Computed properties of Ba2In5Ga3 (P-4m2)

Ba2In5Ga3 was modelled from Ba2In5Al3 (P-4m2) by replacing Al by Ga.

How was it computed?
We optimised the atoms and lattice with plane-wave r2SCAN in VASP, keeping the symmetry. We then ran LDA (VASP) on the result. For comparison we relaxed it with PBEsol (GPAW) and the machine-learned potential PET-OMAD-S.

Computing times, on virtual CPUs of a shared Intel Xeon server
Method | k-points | One run
r2SCAN (VASP) | 7×7×3 | not given
r2SCAN (GPAW) | 7×7×3 | 8.1 min on 6 CPUs
PBEsol (GPAW) | 7×7×3 | 2.6 min on 2 CPUs
LDA (VASP) | 7×7×3 | not given
TM (VASP) | 7×7×3 | not given
PET-OMAD-S | n/a | under 1 s on 1 CPU
One run is the wall time to compute the 10-atom cell from scratch, at fixed geometry with those k-points, plus any analysis of its bands, orbitals and charges, which differs between methods.

The density of states is a broadened average over interpolated bands, and can be 20% or more from the value at the Fermi level itself.

Where are the atoms?
The crystal is tetragonal (P-4m2). Its primitive cell in POSCAR format:
Ba2In5Ga3
1.0
4.8264 0 0
0 4.8264 0
0 0 11.6792
Ga In Ba
3 5 2
Direct
0 0 0.5
0 0.5 0.6187
0.5 0 0.3813
0 0 0
0.5 0.5 0
0.5 0.5 0.5
0 0.5 0.8514
0.5 0 0.1486
0 0.5 0.265
0.5 0 0.735

What does the calculation predict?
Method | Formation energy (eV/atom) | Volume per atom (Å³) | Density of states within 0.4 eV of E_F (states/eV per atom)
r2SCAN | −0.489 | 27.21 | 0.27
PBEsol | −0.420 | 26.28 | 0.29
PET-OMAD-S | −0.401 | 26.39 | n/a
LDA | n/a | n/a | 0.32

It has no band gap in r2SCAN.

What is known of its stability?
At 0 K, PET-OMAD-S finds a vibration that is very soft or unstable.